Relaxed structures: Ga2Al3N3P2

In Ga2Al3N3P2, one Al atom in 12 (next to 1 N) was replaced by Mg, Ge or In. All runs used one cell of 40 atoms, in which the atoms and the lattice relaxed.

Ga2Al3N3P2 (R3m), relaxed in r2SCAN+D3(BJ)-ATM:
{"group": "R3m", "cell": {"a": 3.389, "c": 42.489}, "sites": [["Al", "3a", 0, 0, 0.19], ["Al", "3a", 0, 0, 0.4089], ["Al", "3a", 0, 0, 0.7995], ["Ga", "3a", 0, 0, 0.603], ["Ga", "3a", 0, 0, 0.9958], ["N", "3a", 0, 0, 0.1454], ["N", "3a", 0, 0, 0.755], ["N", "3a", 0, 0, 0.9501], ["P", "3a", 0, 0, 0.3539], ["P", "3a", 0, 0, 0.5483]]}

Ga2Al3N3P2 (R3m), relaxed in HSE06:
{"group": "R3m", "cell": {"a": 3.397, "c": 42.582}, "sites": [["Al", "3a", 0, 0, 0.1899], ["Al", "3a", 0, 0, 0.409], ["Al", "3a", 0, 0, 0.7995], ["Ga", "3a", 0, 0, 0.6031], ["Ga", "3a", 0, 0, 0.9958], ["N", "3a", 0, 0, 0.1454], ["N", "3a", 0, 0, 0.7551], ["N", "3a", 0, 0, 0.9501], ["P", "3a", 0, 0, 0.354], ["P", "3a", 0, 0, 0.5481]]}

Mg substituting for Al (next to 1 N) in Ga2Al3N3P2 (R3m), 1 in 12, relaxed in r2SCAN:
{"group": "R3m", "cell": {"a": 6.755, "c": 43.063}, "sites": [["Al", "3a", 0, 0, 0.2004], ["Al", "3a", 0, 0, 0.5918], ["Al", "9b", 0.0028, 0.5014, 0.8098], ["Al", "9b", 0.1668, 0.3336, 0.9243], ["Al", "9b", 0.1677, 0.3355, 0.5348], ["Ga", "3a", 0, 0, 0.0035], ["Ga", "3a", 0, 0, 0.3971], ["Ga", "9b", 0.0013, 0.5007, 0.0044], ["Ga", "9b", 0.1678, 0.3355, 0.7297], ["Mg", "3a", 0, 0, 0.813], ["N", "3a", 0, 0, 0.0484], ["N", "3a", 0, 0, 0.2446], ["N", "3a", 0, 0, 0.8592], ["N", "9b", 0.001, 0.5005, 0.8543], ["N", "9b", 0.0013, 0.5006, 0.0494], ["N", "9b", 0.004, 0.502, 0.2456], ["P", "3a", 0, 0, 0.4517], ["P", "3a", 0, 0, 0.6466], ["P", "9b", 0.1674, 0.3348, 0.9789], ["P", "9b", 0.1674, 0.3348, 0.7833]]}

Mg substituting for Al (next to 1 N) in Ga2Al3N3P2 (R3m), 1 in 12, relaxed in PBEsol:
{"group": "R3m", "cell": {"a": 6.721, "c": 43.306}, "sites": [["Al", "3a", 0, 0, 0.2004], ["Al", "3a", 0, 0, 0.5915], ["Al", "9b", 0.0028, 0.5014, 0.8104], ["Al", "9b", 0.1667, 0.3335, 0.9239], ["Al", "9b", 0.1673, 0.3346, 0.5348], ["Ga", "3a", 0, 0, 0.0037], ["Ga", "3a", 0, 0, 0.397], ["Ga", "9b", 0.0017, 0.5009, 0.0047], ["Ga", "9b", 0.1677, 0.3355, 0.7294], ["Mg", "3a", 0, 0, 0.8136], ["N", "3a", 0, 0, 0.0483], ["N", "3a", 0, 0, 0.2446], ["N", "3a", 0, 0, 0.8595], ["N", "9b", 0.0005, 0.5002, 0.8546], ["N", "9b", 0.0013, 0.5007, 0.0495], ["N", "9b", 0.004, 0.502, 0.2456], ["P", "3a", 0, 0, 0.4515], ["P", "3a", 0, 0, 0.6463], ["P", "9b", 0.1674, 0.3348, 0.783], ["P", "9b", 0.1675, 0.3351, 0.9785]]}

Mg substituting for Al (next to 1 N) in Ga2Al3N3P2 (R3m), 1 in 12, relaxed in r2SCAN+D3(BJ)-ATM:
{"group": "R3m", "cell": {"a": 6.733, "c": 42.964}, "sites": [["Al", "3a", 0, 0, 0.2004], ["Al", "3a", 0, 0, 0.5918], ["Al", "9b", 0.003, 0.5015, 0.8098], ["Al", "9b", 0.1668, 0.3336, 0.9242], ["Al", "9b", 0.1676, 0.3353, 0.5347], ["Ga", "3a", 0, 0, 0.0035], ["Ga", "3a", 0, 0, 0.3971], ["Ga", "9b", 0.0014, 0.5007, 0.0044], ["Ga", "9b", 0.1678, 0.3355, 0.7297], ["Mg", "3a", 0, 0, 0.8131], ["N", "3a", 0, 0, 0.0484], ["N", "3a", 0, 0, 0.2446], ["N", "3a", 0, 0, 0.8593], ["N", "9b", 0.0009, 0.5005, 0.8543], ["N", "9b", 0.0013, 0.5006, 0.0495], ["N", "9b", 0.004, 0.502, 0.2456], ["P", "3a", 0, 0, 0.4516], ["P", "3a", 0, 0, 0.6465], ["P", "9b", 0.1672, 0.3343, 0.7833], ["P", "9b", 0.1674, 0.3348, 0.9789]]}

Mg substituting for Al (next to 1 N) in Ga2Al3N3P2 (R3m), 1 in 12, relaxed in HSE06:
{"group": "R3m", "cell": {"a": 6.745, "c": 43.095}, "sites": [["Al", "3a", 0, 0, 0.2004], ["Al", "3a", 0, 0, 0.5916], ["Al", "9b", 0.003, 0.5015, 0.8099], ["Al", "9b", 0.1668, 0.3336, 0.9241], ["Al", "9b", 0.1677, 0.3353, 0.5348], ["Ga", "3a", 0, 0, 0.0036], ["Ga", "3a", 0, 0, 0.3971], ["Ga", "9b", 0.0014, 0.5007, 0.0045], ["Ga", "9b", 0.1678, 0.3355, 0.7298], ["Mg", "3a", 0, 0, 0.8133], ["N", "3a", 0, 0, 0.0484], ["N", "3a", 0, 0, 0.2445], ["N", "3a", 0, 0, 0.8594], ["N", "9b", 0.0009, 0.5005, 0.8543], ["N", "9b", 0.0013, 0.5006, 0.0495], ["N", "9b", 0.0041, 0.502, 0.2455], ["P", "3a", 0, 0, 0.4518], ["P", "3a", 0, 0, 0.6464], ["P", "9b", 0.167, 0.334, 0.7835], ["P", "9b", 0.1674, 0.3348, 0.9787]]}

Ge substituting for Al (next to 1 N) in Ga2Al3N3P2 (R3m), 1 in 12, relaxed in r2SCAN:
{"group": "R3m", "cell": {"a": 6.807, "c": 42.661}, "sites": [["Al", "3a", 0, 0, 0.4087], ["Al", "3a", 0, 0, 0.7989], ["Al", "9b", 0.0057, 0.5028, 0.1888], ["Al", "9b", 0.1667, 0.3334, 0.7419], ["Al", "9b", 0.1678, 0.3357, 0.1324], ["Ga", "3a", 0, 0, 0.6039], ["Ga", "3a", 0, 0, 0.996], ["Ga", "9b", 0.1667, 0.3335, 0.3296], ["Ga", "9b", 0.1673, 0.3347, 0.9375], ["Ge", "3a", 0, 0, 0.1924], ["N", "3a", 0, 0, 0.1465], ["N", "3a", 0, 0, 0.7548], ["N", "3a", 0, 0, 0.9499], ["N", "9b", 0.0003, 0.5001, 0.9502], ["N", "9b", 0.001, 0.5005, 0.1449], ["N", "9b", 0.0015, 0.5007, 0.755], ["P", "3a", 0, 0, 0.3539], ["P", "3a", 0, 0, 0.5484], ["P", "9b", 0.0081, 0.5041, 0.5481], ["P", "9b", 0.1669, 0.3338, 0.687]]}

Ge substituting for Al (next to 1 N) in Ga2Al3N3P2 (R3m), 1 in 12, relaxed in PBEsol:
{"group": "R3m", "cell": {"a": 6.777, "c": 42.764}, "sites": [["Al", "3a", 0, 0, 0.4093], ["Al", "3a", 0, 0, 0.7991], ["Al", "9b", 0, 0.5, 0.409], ["Al", "9b", 0.0065, 0.5032, 0.1885], ["Al", "9b", 0.1674, 0.3348, 0.1326], ["Ga", "3a", 0, 0, 0.6038], ["Ga", "3a", 0, 0, 0.9956], ["Ga", "9b", 0.1667, 0.3334, 0.3292], ["Ga", "9b", 0.1673, 0.3347, 0.9372], ["Ge", "3a", 0, 0, 0.1925], ["N", "3a", 0, 0, 0.1465], ["N", "3a", 0, 0, 0.7547], ["N", "3a", 0, 0, 0.9497], ["N", "9b", 0.0003, 0.5001, 0.9501], ["N", "9b", 0.0008, 0.5004, 0.1446], ["N", "9b", 0.0016, 0.5008, 0.755], ["P", "3a", 0, 0, 0.3543], ["P", "3a", 0, 0, 0.5487], ["P", "9b", 0.0103, 0.5051, 0.5483], ["P", "9b", 0.167, 0.3339, 0.6874]]}

Ge substituting for Al (next to 1 N) in Ga2Al3N3P2 (R3m), 1 in 12, relaxed in r2SCAN+D3(BJ)-ATM:
{"group": "R3m", "cell": {"a": 6.784, "c": 42.562}, "sites": [["Al", "3a", 0, 0, 0.201], ["Al", "3a", 0, 0, 0.5912], ["Al", "9b", 0.0001, 0.5, 0.5914], ["Al", "9b", 0.0022, 0.5011, 0.2009], ["Al", "9b", 0.1695, 0.3391, 0.1445], ["Ga", "3a", 0, 0, 0.0041], ["Ga", "3a", 0, 0, 0.3961], ["Ga", "9b", 0.0001, 0.5001, 0.0038], ["Ga", "9b", 0.0013, 0.5007, 0.3958], ["Ge", "3a", 0, 0, 0.8076], ["N", "3a", 0, 0, 0.0502], ["N", "3a", 0, 0, 0.2453], ["N", "3a", 0, 0, 0.8535], ["N", "9b", 0.1668, 0.3336, 0.3832], ["N", "9b", 0.1671, 0.3342, 0.1885], ["N", "9b", 0.1674, 0.3348, 0.5784], ["P", "3a", 0, 0, 0.4515], ["P", "3a", 0, 0, 0.6461], ["P", "9b", 0.0005, 0.5002, 0.6462], ["P", "9b", 0.1709, 0.3418, 0.7852]]}

Ge substituting for Al (next to 1 N) in Ga2Al3N3P2 (R3m), 1 in 12, relaxed in HSE06:
{"group": "R3m", "cell": {"a": 6.801, "c": 42.676}, "sites": [["Al", "3a", 0, 0, 0.409], ["Al", "3a", 0, 0, 0.7989], ["Al", "9b", 0.0061, 0.503, 0.1886], ["Al", "9b", 0.1667, 0.3334, 0.7421], ["Al", "9b", 0.1678, 0.3355, 0.1325], ["Ga", "3a", 0, 0, 0.6039], ["Ga", "3a", 0, 0, 0.996], ["Ga", "9b", 0, 0.5, 0.9962], ["Ga", "9b", 0.1673, 0.3346, 0.9375], ["Ge", "3a", 0, 0, 0.1922], ["N", "3a", 0, 0, 0.1467], ["N", "3a", 0, 0, 0.7548], ["N", "3a", 0, 0, 0.9498], ["N", "9b", 0.0004, 0.5002, 0.9502], ["N", "9b", 0.0008, 0.5004, 0.1448], ["N", "9b", 0.0017, 0.5008, 0.7551], ["P", "3a", 0, 0, 0.3541], ["P", "3a", 0, 0, 0.5483], ["P", "9b", 0.0083, 0.5041, 0.5479], ["P", "9b", 0.1669, 0.3338, 0.6872]]}

In substituting for Al (next to 1 N) in Ga2Al3N3P2 (R3m), 1 in 12, relaxed in r2SCAN:
{"group": "R3m", "cell": {"a": 6.817, "c": 42.955}, "sites": [["Al", "3a", 0, 0, 0.408], ["Al", "3a", 0, 0, 0.7992], ["Al", "9b", 0.0005, 0.5002, 0.7983], ["Al", "9b", 0.0007, 0.5003, 0.4087], ["Al", "9b", 0.0011, 0.5006, 0.1895], ["Ga", "3a", 0, 0, 0.603], ["Ga", "3a", 0, 0, 0.9969], ["Ga", "9b", 0.0014, 0.5007, 0.6044], ["Ga", "9b", 0.1673, 0.3347, 0.3293], ["In", "3a", 0, 0, 0.1912], ["N", "3a", 0, 0, 0.1408], ["N", "3a", 0, 0, 0.755], ["N", "3a", 0, 0, 0.9517], ["N", "9b", 0.1671, 0.3342, 0.4786], ["N", "9b", 0.1672, 0.3344, 0.2838], ["N", "9b", 0.1683, 0.3366, 0.0876], ["P", "3a", 0, 0, 0.3531], ["P", "3a", 0, 0, 0.5477], ["P", "9b", 0.0014, 0.5007, 0.354], ["P", "9b", 0.0225, 0.5112, 0.5502]]}

In substituting for Al (next to 1 N) in Ga2Al3N3P2 (R3m), 1 in 12, relaxed in PBEsol:
{"group": "R3m", "cell": {"a": 6.779, "c": 43.163}, "sites": [["Al", "3a", 0, 0, 0.2009], ["Al", "3a", 0, 0, 0.5918], ["Al", "9b", 0.1668, 0.3336, 0.535], ["Al", "9b", 0.1669, 0.3339, 0.9243], ["Al", "9b", 0.1677, 0.3355, 0.1445], ["Ga", "3a", 0, 0, 0.0033], ["Ga", "3a", 0, 0, 0.3968], ["Ga", "9b", 0.0016, 0.5008, 0.0043], ["Ga", "9b", 0.1673, 0.3346, 0.7286], ["In", "3a", 0, 0, 0.8091], ["N", "3a", 0, 0, 0.0483], ["N", "3a", 0, 0, 0.245], ["N", "3a", 0, 0, 0.8593], ["N", "9b", 0.0004, 0.5002, 0.8551], ["N", "9b", 0.0012, 0.5006, 0.0495], ["N", "9b", 0.0029, 0.5014, 0.2458], ["P", "3a", 0, 0, 0.452], ["P", "3a", 0, 0, 0.6465], ["P", "9b", 0.1675, 0.335, 0.9789], ["P", "9b", 0.1794, 0.3588, 0.7828]]}

In substituting for Al (next to 1 N) in Ga2Al3N3P2 (R3m), 1 in 12, relaxed in r2SCAN+D3(BJ)-ATM:
{"group": "R3m", "cell": {"a": 6.795, "c": 42.855}, "sites": [["Al", "3a", 0, 0, 0.4079], ["Al", "3a", 0, 0, 0.7992], ["Al", "9b", 0.0003, 0.5002, 0.7983], ["Al", "9b", 0.0007, 0.5003, 0.4087], ["Al", "9b", 0.001, 0.5005, 0.1895], ["Ga", "3a", 0, 0, 0.603], ["Ga", "3a", 0, 0, 0.9969], ["Ga", "9b", 0.0014, 0.5007, 0.6045], ["Ga", "9b", 0.1674, 0.3348, 0.3292], ["In", "3a", 0, 0, 0.1911], ["N", "3a", 0, 0, 0.1407], ["N", "3a", 0, 0, 0.755], ["N", "3a", 0, 0, 0.9517], ["N", "9b", 0.1671, 0.3342, 0.4786], ["N", "9b", 0.1672, 0.3345, 0.2838], ["N", "9b", 0.1683, 0.3366, 0.0875], ["P", "3a", 0, 0, 0.3532], ["P", "3a", 0, 0, 0.5478], ["P", "9b", 0.0015, 0.5008, 0.3541], ["P", "9b", 0.0226, 0.5113, 0.5503]]}

In substituting for Al (next to 1 N) in Ga2Al3N3P2 (R3m), 1 in 12, relaxed in HSE06:
{"group": "R3m", "cell": {"a": 6.816, "c": 42.897}, "sites": [["Al", "3a", 0, 0, 0.2008], ["Al", "3a", 0, 0, 0.592], ["Al", "9b", 0.1669, 0.3338, 0.535], ["Al", "9b", 0.167, 0.334, 0.1437], ["Al", "9b", 0.167, 0.334, 0.9245], ["Ga", "3a", 0, 0, 0.0031], ["Ga", "3a", 0, 0, 0.3971], ["Ga", "9b", 0.0015, 0.5007, 0.0041], ["Ga", "9b", 0.1674, 0.3348, 0.729], ["In", "3a", 0, 0, 0.809], ["N", "3a", 0, 0, 0.0484], ["N", "3a", 0, 0, 0.2449], ["N", "3a", 0, 0, 0.8592], ["N", "9b", 0.001, 0.5005, 0.8547], ["N", "9b", 0.0011, 0.5006, 0.0496], ["N", "9b", 0.0033, 0.5017, 0.2457], ["P", "3a", 0, 0, 0.4525], ["P", "3a", 0, 0, 0.6468], ["P", "9b", 0.1674, 0.3348, 0.9791], ["P", "9b", 0.1775, 0.3551, 0.7833]]}
